Relaxed structures from a DFT study of Al on Cd's site in CdS (P63mc)

They can include metastable forms and reference structures, such as a clean host or a free molecule. Learned potentials proposed many of the starting structures, and made any amorphous part.

A periodic cell (CdS), relaxed in r2SCAN+rVV10:
{"group": "P6_3mc", "cell": {"a": 4.144, "c": 6.736}, "sites": [["Cd", "2b", "1/3", "2/3", 0.0009], ["S", "2b", "1/3", "2/3", 0.6241]]}

A periodic cell (1 Al, 23 Cd and 24 S atoms, charge +1), relaxed in r2SCAN+rVV10:
48
Lattice="8.2872 0 -6.7361 -4.1436 7.1769 -6.7361 4.1436 7.1769 6.7361" pbc="T T T"
S 4.118 4.779 -7.576
S 6.198 8.341 -7.609
S 2.043 8.387 -7.609
Cd 6.199 5.944 -6.759
Cd 4.166 2.411 -6.703
Al 8.28 2.387 -6.73
Cd -2.116 5.983 -6.704
Cd 2.047 5.991 -6.737
Cd 8.272 9.538 -6.737
Cd 4.134 9.562 -6.736
S 8.297 2.397 -4.441
S 4.137 2.395 -4.167
S -2.054 5.974 -4.168
S 2.054 5.982 -4.191
S 6.219 5.983 -4.227
S 0.006 9.578 -4.228
S 4.151 9.575 -4.202
S 8.312 9.556 -4.191
S 6.229 13.166 -4.229
Cd 2.047 1.212 -3.356
Cd 6.229 1.195 -3.411
Cd 0.015 4.75 -3.355
Cd 4.142 4.807 -3.379
Cd 8.284 4.789 -3.412
Cd -2.056 8.383 -3.411
Cd 2.077 8.378 -3.372
Cd 6.227 8.376 -3.373
Cd 0.028 11.963 -3.38
Cd 4.157 11.972 -3.374
Cd 8.284 11.952 -3.38
S 8.306 4.785 -0.873
S 4.145 4.793 -0.839
S 2.048 8.317 -0.832
S 6.259 8.378 -0.833
S -0.001 11.939 -0.84
S 4.102 11.992 -0.833
S 1.855 1.3 -0.749
S -0.001 4.544 -0.749
S 10.554 8.492 -0.748
Cd 4.136 9.561 -0.065
Cd 4.111 2.407 -0.023
Cd 2.071 5.936 0.035
Cd 6.231 5.98 -0.002
Cd 10.38 5.982 -0.025
S 6.232 6.008 2.544
S 4.154 9.573 2.49
S 2.082 5.997 2.571
Cd 2.111 8.402 3.38

A periodic cell (1 Al, 23 Cd and 24 S atoms, charge -1), relaxed in r2SCAN+rVV10:
48
Lattice="8.2872 0 -6.7361 -4.1436 7.1769 -6.7361 4.1436 7.1769 6.7361" pbc="T T T"
Cd 4.203 4.854 -10.193
Cd 2.091 8.335 -10.024
Cd 6.173 8.259 -10.002
S 4.157 4.867 -7.62
S 1.97 8.405 -7.48
S 6.232 8.366 -7.458
Cd 4.118 9.641 -6.789
Cd 4.276 2.494 -6.74
Cd 2.037 5.962 -6.74
Cd -2.077 6.127 -6.682
Cd 6.17 5.999 -6.584
S 8.307 4.66 -6.389
S 6.222 13.145 -4.272
S 8.299 2.143 -4.192
S 4.164 2.361 -4.202
S 1.889 5.823 -4.217
S -1.901 5.884 -4.176
S -0.087 9.542 -4.195
S 4.092 9.508 -4.223
S 8.323 9.599 -4.218
S 6.082 5.962 -4.024
Cd 8.265 4.588 -3.586
Cd 1.976 8.244 -3.518
Cd 4.157 11.933 -3.479
Cd 6.24 8.388 -3.441
Cd 0.055 11.936 -3.371
Cd 3.982 4.756 -3.344
Cd -0.023 4.336 -3.187
Al 0.024 2.882 -1.01
S 2.026 8.305 -0.968
S 1.841 1.377 -0.912
S 8.363 4.841 -0.934
S 6.382 8.434 -0.906
S 4.085 12.05 -0.944
S 4.103 4.838 -0.797
S 10.618 8.608 -0.816
S 0.07 12 -0.821
Cd 4.158 9.57 -0.377
Cd 6.267 6.015 -0.126
Cd 10.429 6.099 -0.091
Cd 3.998 2.444 0.006
Cd 0.061 9.595 -0.017
Cd 2.127 6.063 0.198
S 4.152 9.307 2.1
S 6.238 5.937 2.436
S 2.117 6.017 2.755
Cd 6.182 8.346 3.234
Cd 2.141 8.455 3.351

A periodic cell (1 Al, 47 Cd and 48 S atoms, charge +1), relaxed in r2SCAN+rVV10:
96
Lattice="0 0 13.4722 12.4308 7.1769 0 0 14.3539 0" pbc="T T T"
Cd 2.072 5.929 0.019
Cd 8.316 9.593 0.018
Al 12.428 9.564 0.001
Cd 2.018 13.165 0.019
S 0 2.39 2.288
S 4.14 2.398 2.522
S 2.076 5.97 2.538
S 6.224 5.984 2.534
S 0 9.561 2.534
S 4.145 9.568 2.529
S 8.297 9.576 2.537
S 10.356 13.145 2.523
S 2.061 13.159 2.538
S 6.209 13.159 2.534
S 8.29 16.745 2.52
S 10.37 20.336 2.522
Cd 10.364 8.366 3.319
Cd 12.426 11.963 3.318
Cd 2.08 15.553 3.318
Cd 4.162 4.786 3.381
Cd 2.074 8.376 3.38
Cd 6.214 8.373 3.38
Cd 4.144 11.957 3.38
Cd 8.277 11.972 3.383
Cd 10.356 15.545 3.37
Cd 6.218 15.552 3.37
Cd 8.293 19.135 3.371
Cd 12.424 19.123 3.382
S 2.058 1.207 5.846
S -0.001 4.765 5.846
S 10.379 8.381 5.846
S 4.141 4.778 5.917
S 2.073 8.364 5.917
S 6.223 8.378 5.917
S 4.135 11.964 5.917
S 8.294 11.96 5.919
S 10.359 15.536 5.908
S 6.206 15.554 5.908
S 8.298 19.143 5.909
S 12.427 19.143 5.918
Cd 0.003 2.392 6.699
Cd 4.129 2.384 6.743
Cd 2.059 5.968 6.735
Cd 6.22 5.98 6.735
Cd 10.361 5.999 6.742
Cd 4.144 9.568 6.748
Cd 8.307 9.562 6.736
Cd 10.375 13.145 6.743
Cd 2.067 13.175 6.736
Cd 6.214 13.159 6.735
Cd 8.288 16.745 6.73
Cd 12.429 16.742 6.735
S 0.003 2.391 9.238
S 2.05 5.966 9.289
S 6.221 5.985 9.274
S 10.361 6.012 9.297
S 0.003 9.562 9.274
S 4.145 9.568 9.289
S 8.314 9.552 9.289
S 10.387 13.138 9.298
S 2.073 13.184 9.29
S 6.211 13.156 9.274
S 4.119 16.73 9.298
S 8.29 16.744 9.271
Cd 2.042 1.208 10.112
Cd 0.009 4.748 10.112
Cd 4.148 4.787 10.077
Cd 2.073 8.367 10.104
Cd 6.222 8.375 10.102
Cd 10.392 8.396 10.114
Cd 0.002 11.957 10.075
Cd 4.139 11.962 10.103
Cd 8.284 11.959 10.075
Cd 6.217 15.548 10.092
Cd 10.36 15.544 10.091
Cd 8.291 19.137 10.09
S 4.138 4.782 12.616
S 8.316 4.815 12.637
S 2.056 8.313 12.648
S 6.262 8.385 12.647
S 4.091 11.991 12.647
S 8.272 11.957 12.615
S 10.364 15.491 12.637
S 6.16 15.557 12.637
S 12.426 19.124 12.615
S 1.861 1.305 12.714
S 10.558 8.489 12.718
S 12.428 11.72 12.714
Cd 4.104 2.413 13.467
Cd 6.217 5.982 13.47
Cd 4.138 9.563 13.459
Cd 10.342 13.106 13.468
Cd 6.193 13.157 13.47
Cd 8.281 16.74 13.45
Cd 12.426 16.723 13.47
Cd 10.393 20.342 13.467

A periodic cell (48 Cd and 48 S atoms), relaxed in r2SCAN+rVV10:
96
Lattice="0 0 13.4722 12.4308 7.1769 0 0 14.3539 0" pbc="T T T"
S 0 2.392 2.532
S 4.144 2.392 2.532
S 2.072 5.981 2.532
S 6.215 5.981 2.532
S 10.359 5.981 2.532
S 0 9.569 2.532
S 4.144 9.569 2.532
S 8.287 9.569 2.532
S 2.072 13.158 2.532
S 6.215 13.158 2.532
S 10.359 13.158 2.532
S 8.287 16.746 2.532
Cd 2.072 1.196 3.362
Cd 0 4.785 3.362
Cd 4.144 4.785 3.362
Cd 8.287 4.785 3.362
Cd 2.072 8.373 3.362
Cd 6.215 8.373 3.362
Cd 10.359 8.373 3.362
Cd 0 11.962 3.362
Cd 4.144 11.962 3.362
Cd 8.287 11.962 3.362
Cd 6.215 15.55 3.362
Cd 10.359 15.55 3.362
S 2.072 1.196 5.9
S 0 4.785 5.9
S 4.144 4.785 5.9
S 8.287 4.785 5.9
S 2.072 8.373 5.9
S 6.215 8.373 5.9
S 10.359 8.373 5.9
S 0 11.962 5.9
S 4.144 11.962 5.9
S 8.287 11.962 5.9
S 6.215 15.55 5.9
S 10.359 15.55 5.9
Cd 0 2.392 6.73
Cd 4.144 2.392 6.73
Cd 2.072 5.981 6.73
Cd 6.215 5.981 6.73
Cd 10.359 5.981 6.73
Cd 0 9.569 6.73
Cd 4.144 9.569 6.73
Cd 8.287 9.569 6.73
Cd 2.072 13.158 6.73
Cd 6.215 13.158 6.73
Cd 10.359 13.158 6.73
Cd 8.287 16.746 6.73
S 0 2.392 9.268
S 4.144 2.392 9.268
S 2.072 5.981 9.268
S 6.215 5.981 9.268
S 10.359 5.981 9.268
S 0 9.569 9.268
S 4.144 9.569 9.268
S 8.287 9.569 9.268
S 2.072 13.158 9.268
S 6.215 13.158 9.268
S 10.359 13.158 9.268
S 8.287 16.746 9.268
Cd 2.072 1.196 10.098
Cd 0 4.785 10.098
Cd 4.144 4.785 10.098
Cd 8.287 4.785 10.098
Cd 2.072 8.373 10.098
Cd 6.215 8.373 10.098
Cd 10.359 8.373 10.098
Cd 0 11.962 10.098
Cd 4.144 11.962 10.098
Cd 8.287 11.962 10.098
Cd 6.215 15.55 10.098
Cd 10.359 15.55 10.098
S 2.072 1.196 12.636
S 0 4.785 12.636
S 4.144 4.785 12.636
S 8.287 4.785 12.636
S 2.072 8.373 12.636
S 6.215 8.373 12.636
S 10.359 8.373 12.636
S 0 11.962 12.636
S 4.144 11.962 12.636
S 8.287 11.962 12.636
S 6.215 15.55 12.636
S 10.359 15.55 12.636
Cd 0 2.392 13.466
Cd 4.144 2.392 13.466
Cd 2.072 5.981 13.466
Cd 6.215 5.981 13.466
Cd 10.359 5.981 13.466
Cd 0 9.569 13.466
Cd 4.144 9.569 13.466
Cd 8.287 9.569 13.466
Cd 2.072 13.158 13.466
Cd 6.215 13.158 13.466
Cd 10.359 13.158 13.466
Cd 8.287 16.746 13.466

A periodic cell (CdS), relaxed in HSE06:
{"group": "P6_3mc", "cell": {"a": 4.144, "c": 6.736}, "sites": [["Cd", "2b", "1/3", "2/3", 0.0009], ["S", "2b", "1/3", "2/3", 0.6241]]}

A periodic cell (1 Al, 23 Cd and 24 S atoms, charge +1), relaxed in HSE06:
48
Lattice="8.2872 0 -6.7361 -4.1436 7.1769 -6.7361 4.1436 7.1769 6.7361" pbc="T T T"
S 4.118 4.779 -7.576
S 6.198 8.341 -7.609
S 2.043 8.387 -7.609
Cd 6.199 5.944 -6.759
Cd 4.166 2.411 -6.703
Al 8.28 2.387 -6.73
Cd -2.116 5.983 -6.704
Cd 2.047 5.991 -6.737
Cd 8.272 9.538 -6.737
Cd 4.134 9.562 -6.736
S 8.297 2.397 -4.441
S 4.137 2.395 -4.167
S -2.054 5.974 -4.168
S 2.054 5.982 -4.191
S 6.219 5.983 -4.227
S 0.006 9.578 -4.228
S 4.151 9.575 -4.202
S 8.312 9.556 -4.191
S 6.229 13.166 -4.229
Cd 2.047 1.212 -3.356
Cd 6.229 1.195 -3.411
Cd 0.015 4.75 -3.355
Cd 4.142 4.807 -3.379
Cd 8.284 4.789 -3.412
Cd -2.056 8.383 -3.411
Cd 2.077 8.378 -3.372
Cd 6.227 8.376 -3.373
Cd 0.028 11.963 -3.38
Cd 4.157 11.972 -3.374
Cd 8.284 11.952 -3.38
S 8.306 4.785 -0.873
S 4.145 4.793 -0.839
S 2.048 8.317 -0.832
S 6.259 8.378 -0.833
S -0.001 11.939 -0.84
S 4.102 11.992 -0.833
S 1.855 1.3 -0.749
S -0.001 4.544 -0.749
S 10.554 8.492 -0.748
Cd 4.136 9.561 -0.065
Cd 4.111 2.407 -0.023
Cd 2.071 5.936 0.035
Cd 6.231 5.98 -0.002
Cd 10.38 5.982 -0.025
S 6.232 6.008 2.544
S 4.154 9.573 2.49
S 2.082 5.997 2.571
Cd 2.111 8.402 3.38

A periodic cell (1 Al, 23 Cd and 24 S atoms, net moment 1 μB), relaxed in HSE06:
48
Lattice="8.2872 0 -6.7361 -4.1436 7.1769 -6.7361 4.1436 7.1769 6.7361" pbc="T T T"
S 4.12 4.77 -7.577
S 6.2 8.332 -7.611
S 2.041 8.379 -7.611
Cd 6.196 5.937 -6.757
Cd 6.237 13.148 -6.759
Cd 4.163 2.401 -6.707
Cd 2.048 5.984 -6.741
Cd 8.273 9.529 -6.738
Cd 4.134 9.554 -6.741
S 8.304 2.393 -4.448
S 4.145 2.393 -4.173
S -2.046 5.969 -4.175
S 2.065 5.977 -4.196
S 6.23 5.979 -4.229
S 0.014 9.574 -4.227
S 4.16 9.572 -4.205
S 8.322 9.555 -4.193
S 6.237 13.163 -4.228
Cd 2.055 1.211 -3.362
Cd 6.235 1.195 -3.413
Cd 0.024 4.746 -3.363
Cd 4.153 4.805 -3.379
Cd 8.297 4.786 -3.412
Cd -2.049 8.377 -3.411
Cd 2.085 8.375 -3.375
Cd 6.237 8.373 -3.378
Cd 0.035 11.96 -3.378
Cd 4.165 11.969 -3.377
Cd 8.294 11.951 -3.38
S 8.307 4.778 -0.875
S 1.86 1.291 -0.756
S -0.001 4.538 -0.757
S 4.144 4.786 -0.84
S 2.049 8.311 -0.837
S 6.258 8.369 -0.838
S 10.556 8.483 -0.752
S 0 11.932 -0.84
S 4.105 11.983 -0.838
Cd 4.137 9.553 -0.067
Al -0.003 2.381 -0.003
Cd 4.115 2.402 -0.022
Cd 2.071 5.931 0.031
Cd 6.231 5.972 -0.004
Cd 2.03 13.15 0.029
S 6.238 6.004 2.542
S 4.162 9.568 2.486
S 2.092 5.994 2.565
Cd 2.121 8.398 3.376

A periodic cell (1 Al, 23 Cd and 24 S atoms, charge -1), relaxed in HSE06:
48
Lattice="8.2872 0 -6.7361 -4.1436 7.1769 -6.7361 4.1436 7.1769 6.7361" pbc="T T T"
Cd 4.2 4.846 -10.184
Cd 2.089 8.339 -10.03
Cd 6.183 8.274 -10.005
S 4.148 4.86 -7.61
S 1.972 8.4 -7.485
S 6.23 8.36 -7.463
Cd 4.118 9.63 -6.788
Cd 4.259 2.487 -6.738
Cd 2.028 5.957 -6.74
Cd -2.085 6.109 -6.693
Cd 6.164 5.995 -6.582
S 8.304 4.669 -6.389
S 6.225 13.144 -4.268
S 4.163 2.373 -4.2
S 1.918 5.837 -4.219
S -1.918 5.898 -4.179
S -0.065 9.547 -4.193
S 4.101 9.518 -4.223
S 8.32 9.596 -4.221
S 8.298 2.17 -4.148
S 6.098 5.964 -4.033
Cd 8.276 4.605 -3.576
Cd 1.992 8.25 -3.509
Cd 4.157 11.94 -3.481
Cd 6.244 8.385 -3.443
Cd 0.058 11.944 -3.375
Cd 4.005 4.764 -3.338
Cd -0.019 4.342 -3.225
Al 0.013 2.879 -1.015
S 2.024 8.31 -0.959
S 1.841 1.372 -0.918
S 8.353 4.832 -0.915
S 6.365 8.431 -0.913
S 4.087 12.033 -0.946
S 4.112 4.834 -0.793
S 10.599 8.597 -0.833
S 0.057 11.993 -0.827
Cd 4.153 9.563 -0.352
Cd 6.265 6.016 -0.12
Cd 10.422 6.087 -0.086
Cd 4.002 2.441 0.008
Cd 0.053 9.591 -0.019
Cd 2.131 6.062 0.191
S 4.151 9.293 2.112
S 6.239 5.945 2.437
S 2.12 6.016 2.736
Cd 6.184 8.353 3.228
Cd 2.135 8.447 3.341

A periodic cell (CdS), relaxed in DD-RSH-CAM:
{"group": "P6_3mc", "cell": {"a": 4.144, "c": 6.736}, "sites": [["Cd", "2b", "1/3", "2/3", 0.0009], ["S", "2b", "1/3", "2/3", 0.6241]]}

A periodic cell (1 Al, 23 Cd and 24 S atoms, charge +1), relaxed in DD-RSH-CAM:
48
Lattice="8.2872 0 -6.7361 -4.1436 7.1769 -6.7361 4.1436 7.1769 6.7361" pbc="T T T"
S 4.118 4.779 -7.576
S 6.198 8.341 -7.609
S 2.043 8.387 -7.609
Cd 6.199 5.944 -6.759
Cd 4.166 2.411 -6.703
Al 8.28 2.387 -6.73
Cd -2.116 5.983 -6.704
Cd 2.047 5.991 -6.737
Cd 8.272 9.538 -6.737
Cd 4.134 9.562 -6.736
S 8.297 2.397 -4.441
S 4.137 2.395 -4.167
S -2.054 5.974 -4.168
S 2.054 5.982 -4.191
S 6.219 5.983 -4.227
S 0.006 9.578 -4.228
S 4.151 9.575 -4.202
S 8.312 9.556 -4.191
S 6.229 13.166 -4.229
Cd 2.047 1.212 -3.356
Cd 6.229 1.195 -3.411
Cd 0.015 4.75 -3.355
Cd 4.142 4.807 -3.379
Cd 8.284 4.789 -3.412
Cd -2.056 8.383 -3.411
Cd 2.077 8.378 -3.372
Cd 6.227 8.376 -3.373
Cd 0.028 11.963 -3.38
Cd 4.157 11.972 -3.374
Cd 8.284 11.952 -3.38
S 8.306 4.785 -0.873
S 4.145 4.793 -0.839
S 2.048 8.317 -0.832
S 6.259 8.378 -0.833
S -0.001 11.939 -0.84
S 4.102 11.992 -0.833
S 1.855 1.3 -0.749
S -0.001 4.544 -0.749
S 10.554 8.492 -0.748
Cd 4.136 9.561 -0.065
Cd 4.111 2.407 -0.023
Cd 2.071 5.936 0.035
Cd 6.231 5.98 -0.002
Cd 10.38 5.982 -0.025
S 6.232 6.008 2.544
S 4.154 9.573 2.49
S 2.082 5.997 2.571
Cd 2.111 8.402 3.38

A periodic cell (1 Al, 23 Cd and 24 S atoms, net moment 1 μB), relaxed in DD-RSH-CAM:
48
Lattice="8.2872 0 -6.7361 -4.1436 7.1769 -6.7361 4.1436 7.1769 6.7361" pbc="T T T"
S 4.12 4.769 -7.577
S 6.199 8.33 -7.612
S 2.041 8.38 -7.612
Cd 6.199 5.935 -6.759
Cd 4.168 2.4 -6.707
Al 8.284 2.381 -6.738
Cd 2.048 5.985 -6.741
Cd 8.272 9.529 -6.738
Cd 4.133 9.553 -6.741
S 8.304 2.393 -4.458
S 4.145 2.392 -4.172
S -2.045 5.97 -4.174
S 2.064 5.977 -4.195
S 6.231 5.978 -4.23
S 0.013 9.574 -4.229
S 4.16 9.572 -4.204
S 8.323 9.554 -4.192
S 6.238 13.164 -4.229
Cd 2.054 1.212 -3.359
Cd 6.239 1.197 -3.416
Cd 0.023 4.745 -3.359
Cd 4.153 4.805 -3.379
Cd 8.297 4.783 -3.415
Cd -2.052 8.379 -3.414
Cd 2.084 8.375 -3.375
Cd 6.238 8.372 -3.378
Cd 0.034 11.96 -3.378
Cd 4.166 11.97 -3.377
Cd 8.294 11.952 -3.38
S 8.308 4.778 -0.876
S 1.852 1.296 -0.752
S -0.001 4.528 -0.753
S 4.144 4.786 -0.839
S 2.048 8.309 -0.836
S 6.26 8.369 -0.837
S 0 11.932 -0.839
S 4.103 11.984 -0.837
S 10.564 8.487 -0.748
Cd 4.137 9.553 -0.068
Cd 4.111 2.4 -0.024
Cd 2.068 5.928 0.031
Cd 6.231 5.971 -0.004
Cd 10.381 5.975 -0.025
Cd 2.028 13.154 0.029
S 6.238 6.005 2.543
S 4.162 9.568 2.485
S 2.092 5.994 2.566
Cd 2.122 8.398 3.38

A periodic cell (1 Al, 23 Cd and 24 S atoms, charge -1), relaxed in DD-RSH-CAM:
48
Lattice="8.2872 0 -6.7361 -4.1436 7.1769 -6.7361 4.1436 7.1769 6.7361" pbc="T T T"
Cd 4.2 4.845 -10.185
Cd 2.088 8.339 -10.03
Cd 6.184 8.275 -10.004
S 4.148 4.861 -7.611
S 1.97 8.4 -7.483
S 6.231 8.359 -7.46
Cd 4.118 9.63 -6.789
Cd 4.263 2.487 -6.738
Cd 2.027 5.956 -6.742
Cd -2.086 6.112 -6.692
Cd 6.166 5.992 -6.58
S 8.306 4.661 -6.388
S 6.225 13.144 -4.271
S 8.298 2.167 -4.156
S 4.162 2.371 -4.199
S 1.918 5.837 -4.22
S -1.917 5.899 -4.178
S -0.067 9.548 -4.193
S 4.101 9.518 -4.222
S 8.322 9.596 -4.221
S 6.098 5.963 -4.03
Cd 8.276 4.603 -3.579
Cd 1.991 8.251 -3.511
Cd 4.156 11.941 -3.482
Cd 6.246 8.386 -3.443
Cd 0.059 11.945 -3.374
Cd 4.005 4.762 -3.336
Cd -0.018 4.343 -3.236
Al 0.014 2.874 -1.005
S 2.023 8.308 -0.962
S 1.835 1.372 -0.913
S 8.355 4.832 -0.92
S 6.368 8.433 -0.913
S 4.084 12.036 -0.947
S 4.111 4.834 -0.791
S 10.606 8.598 -0.825
S 0.059 11.994 -0.825
Cd 4.152 9.564 -0.359
Cd 6.265 6.016 -0.124
Cd 10.423 6.089 -0.09
Cd 3.997 2.44 0.007
Cd 0.054 9.592 -0.02
Cd 2.13 6.061 0.196
S 4.149 9.293 2.106
S 6.239 5.946 2.434
S 2.118 6.018 2.742
Cd 6.181 8.354 3.231
Cd 2.138 8.45 3.347
